Relaxed structures: RbHS

In RbHS, every Rb atom was replaced by Na or Cs. Each began in the structure of RbHS, and the atoms and the lattice relaxed within its symmetry.

RbHS (P21/m), relaxed in WC (GPAW):
{"group": "P2_1/m", "cell": {"a": 4.544, "b": 5.038, "c": 6.806, "beta": 102.24}, "sites": [["H", "2e", 0.4743, 0.75, 0.0922], ["Rb", "2e", 0.2288, 0.25, 0.263], ["S", "2e", 0.2687, 0.25, 0.7634]]}

RbHS (P21/m), relaxed in TPSS (VASP):
{"group": "P2_1/m", "cell": {"a": 4.686, "b": 5.203, "c": 7.024, "beta": 101.05}, "sites": [["H", "2e", 0.4899, 0.75, 0.1069], ["Rb", "2e", 0.2286, 0.25, 0.2612], ["S", "2e", 0.2631, 0.25, 0.7583]]}

RbHS (P21/m), relaxed in optB88-vdW (SIESTA):
{"group": "P2_1/m", "cell": {"a": 4.437, "b": 5.204, "c": 6.843, "beta": 103.3}, "sites": [["H", "2e", 0.463, 0.75, 0.1047], ["Rb", "2e", 0.2388, 0.25, 0.2608], ["S", "2e", 0.2556, 0.25, 0.7573]]}

NaHS (P21/m), relaxed in WC (GPAW):
{"group": "P2_1/m", "cell": {"a": 3.807, "b": 4.501, "c": 5.864, "beta": 99.62}, "sites": [["H", "2e", 0.43, 0.75, 0.1075], ["Na", "2e", 0.2382, 0.25, 0.2678], ["S", "2e", 0.2436, 0.25, 0.755]]}

NaHS (P21/m), relaxed in TPSS (VASP):
{"group": "P2_1/m", "cell": {"a": 3.947, "b": 4.486, "c": 6.007, "beta": 100.4}, "sites": [["H", "2e", 0.454, 0.75, 0.1026], ["Na", "2e", 0.238, 0.25, 0.2687], ["S", "2e", 0.2428, 0.25, 0.751]]}

NaHS (P21/m), relaxed in optB88-vdW (SIESTA):
{"group": "P2_1/m", "cell": {"a": 3.884, "b": 4.523, "c": 5.918, "beta": 100.03}, "sites": [["H", "2e", 0.4356, 0.75, 0.1085], ["Na", "2e", 0.2362, 0.25, 0.2641], ["S", "2e", 0.242, 0.25, 0.7497]]}

CsHS (P21/m), relaxed in WC (GPAW):
{"group": "P2_1/m", "cell": {"a": 4.842, "b": 5.232, "c": 7.123, "beta": 102.72}, "sites": [["Cs", "2e", 0.2198, 0.25, 0.2626], ["H", "2e", 0.4839, 0.75, 0.0866], ["S", "2e", 0.283, 0.25, 0.7672]]}

CsHS (P21/m), relaxed in TPSS (VASP):
{"group": "P2_1/m", "cell": {"a": 4.959, "b": 5.454, "c": 7.385, "beta": 100.79}, "sites": [["Cs", "2e", 0.2256, 0.25, 0.2608], ["H", "2e", 0.4979, 0.25, 0.8883], ["S", "2e", 0.2671, 0.25, 0.7587]]}

CsHS (P21/m), relaxed in optB88-vdW (SIESTA):
{"group": "P2_1/m", "cell": {"a": 4.614, "b": 5.496, "c": 7.18, "beta": 104.95}, "sites": [["Cs", "2e", 0.234, 0.25, 0.2608], ["H", "2e", 0.4632, 0.75, 0.1039], ["S", "2e", 0.2631, 0.25, 0.7606]]}

CsHS (P21/m), held on the lattice of RbHS, relaxed in r2SCAN (our DFT code):
{"group": "P2_1/m", "cell": {"a": 4.587, "b": 5.14, "c": 6.899, "beta": 101.46}, "sites": [["Cs", "2e", 0.1985, 0.25, 0.2686], ["H", "2e", 0.4502, 0.75, 0.0755], ["S", "2e", 0.3105, 0.25, 0.7765]]}

CsHS (P21/m), held on the lattice of RbHS, relaxed in PBEsol (our DFT code):
{"group": "P2_1/m", "cell": {"a": 4.552, "b": 5.044, "c": 6.813, "beta": 102.03}, "sites": [["Cs", "2e", 0.207, 0.25, 0.2712], ["H", "2e", 0.4505, 0.75, 0.0682], ["S", "2e", 0.3039, 0.25, 0.7794]]}

CsHS (P21/m), held on the lattice of RbHS, relaxed in WC (GPAW):
{"group": "P2_1/m", "cell": {"a": 4.55, "b": 5.033, "c": 6.806, "beta": 102.32}, "sites": [["Cs", "2e", 0.2071, 0.25, 0.2716], ["H", "2e", 0.4499, 0.75, 0.0663], ["S", "2e", 0.3046, 0.25, 0.7802]]}

CsHS (P21/m), held on the lattice of RbHS, relaxed in TPSS (VASP):
{"group": "P2_1/m", "cell": {"a": 4.683, "b": 5.211, "c": 7.019, "beta": 100.98}, "sites": [["Cs", "2e", 0.2116, 0.25, 0.2651], ["H", "2e", 0.4663, 0.75, 0.0888], ["S", "2e", 0.293, 0.25, 0.7712]]}

CsHS (P21/m), held on the lattice of RbHS, relaxed in optB88-vdW (SIESTA):
{"group": "P2_1/m", "cell": {"a": 4.434, "b": 5.207, "c": 6.842, "beta": 103.17}, "sites": [["Cs", "2e", 0.2156, 0.25, 0.2687], ["H", "2e", 0.4341, 0.75, 0.0814], ["S", "2e", 0.2918, 0.25, 0.775]]}
